Relaxed structures: Al3PAs2

In Al3PAs2, every P atom was replaced by N or Sb. Each began in the structure of Al3PAs2, and the atoms and the lattice relaxed within its symmetry.

Al3PAs2 (I-4m2), relaxed in PBE+D3(BJ) (VASP):
{"group": "I-4m2", "cell": {"a": 3.957, "c": 16.773}, "sites": [["Al", "2b", 0, 0, 0.5], ["Al", "4e", 0, 0, 0.1709], ["As", "4f", 0, 0.5, 0.0855], ["P", "2d", 0, 0.5, 0.75]]}

Al3PAs2 (I-4m2), relaxed in r2SCAN+rVV10 (VASP):
{"group": "I-4m2", "cell": {"a": 3.958, "c": 16.784}, "sites": [["Al", "2b", 0, 0, 0.5], ["Al", "4e", 0, 0, 0.1705], ["As", "4f", 0, 0.5, 0.0852], ["P", "2d", 0, 0.5, 0.75]]}

Al3SbAs2 (I-4m2), relaxed in PBE+D3(BJ) (VASP):
{"group": "I-4m2", "cell": {"a": 4.126, "c": 17.472}, "sites": [["Al", "2b", 0, 0, 0.5], ["Al", "4e", 0, 0, 0.1576], ["As", "4f", 0, 0.5, 0.0786], ["Sb", "2d", 0, 0.5, 0.75]]}

Al3SbAs2 (I-4m2), relaxed in r2SCAN+rVV10 (VASP):
{"group": "I-4m2", "cell": {"a": 4.126, "c": 17.485}, "sites": [["Al", "2b", 0, 0, 0.5], ["Al", "4e", 0, 0, 0.1576], ["As", "4f", 0, 0.5, 0.0786], ["Sb", "2d", 0, 0.5, 0.75]]}
